Magnetic moments of Na2MnTiF8 (I-4)

The starting structure is that of Li2CaHfF8 (I-4), with Ca replaced by Mn, Hf replaced by Ti, and Li replaced by Na.

VASP relaxed the atoms and the lattice in PBE+U, with PBE PAW potentials (F, Na_pv, Ti_pv, Mn_pv), a 520 eV cutoff, Gaussian smearing of 0.05 eV, U = 3.9 eV on Mn d and 6×6×6 k-points along the computed cell's own vectors. r2SCAN was run once at that geometry, with no U, from the same starting spins. The spins are collinear and spin–orbit coupling is left out, so no moment has an orbital part. An atom's moment is the part within a sphere round it, so the atoms' moments needn't add up to the cell's. In a test, such moments on V to Ni lay typically 0.2 to 0.4 μB from measured ordered moments. In a test, a search of spin orders like the one below ended with antiparallel spins for three in four known antiferromagnets, and with parallel ones for seven in eight ferromagnets.

Computing times, on virtual CPUs of a shared server
Method | k-points | Work | Runs | Total CPU time
PBE+U (VASP) | 6×6×6 | 1 cell of 12 atoms, relaxed | 7 | 3.5 h
r2SCAN (VASP) | 6×6×6 | 1 cell of 12 atoms, fixed geometry | 1 | 61 min
A total includes any relaxation, mostly from another method's geometry, and further runs for band edges, spin states, other properties or references, whose cells and meshes can differ.

A machine-learned potential finds that the relaxed structure, once disturbed, distorts and gains about 36 meV per atom or more. The PBE+U formation energy is against the pure elements, each relaxed by the same method but with no U on Mn. It includes the fitted corrections of Wang et al. (2021) that the Materials Project uses: −0.462 eV for each F and −1.668 eV for each Mn. In a test on known compounds, such values lay typically 0.05 eV per atom from measured enthalpies, and over 0.18 in one case of ten. It doesn't show whether the crystal is stable against other compounds.

Net spin moment of the 12-atom cell: PBE+U gives 5.00 μB, r2SCAN gives 5.00 μB
Formation energy: PBE+U gives −3.256 eV/atom
Volume: PBE+U gives 13.01 Å³ per atom

In PBE+U the state given has parallel spins, and a gap at the computed k-points. Its spins started with sizes of 0.6 μB on Ti and 5 μB on Mn. The crystal was first relaxed from a start with parallel spins, and two other patterns of signs were then tried at that geometry. The first state is the one given. The nearest other had antiparallel spins that cancel, and lay within 1 meV per atom of Mn of it, above or below. So small a difference leaves the true order open. The relaxation kept the symmetry of the atoms and their starting spins. Any distortions of under 0.02 Å were then averaged out.

The crystal is tetragonal (I-4). Its 12-atom cell in JSON:
{"lattice_angstrom": [[-2.68, 2.68, 5.4323], [2.68, -2.68, 5.4323], [2.68, 2.68, -5.4323]], "species": ["F", "F", "F", "F", "F", "F", "F", "F", "Na", "Na", "Ti", "Mn"], "fractional": [[0.3864, 0.4334, 0.4571], [0.3039, 0.7656, 0.8894], [0.5666, 0.0237, 0.953], [0.0707, 0.6136, 0.047], [0.9763, 0.9293, 0.5429], [0.2344, 0.1238, 0.5383], [0.8762, 0.4145, 0.1106], [0.5855, 0.6961, 0.4617], [0.75, 0.25, 0.5], [0.0, 0.0, 0.0], [0.25, 0.75, 0.5], [0.5, 0.5, 0.0]]}

Spin moments in μB, in the same order of atoms:
PBE+U: 0.00 0.02 0.00 0.00 0.00 0.02 0.02 0.02 0.00 0.00 0.03 4.65
r2SCAN: 0.00 0.03 0.00 0.00 0.00 0.03 0.03 0.03 0.00 0.00 0.05 4.57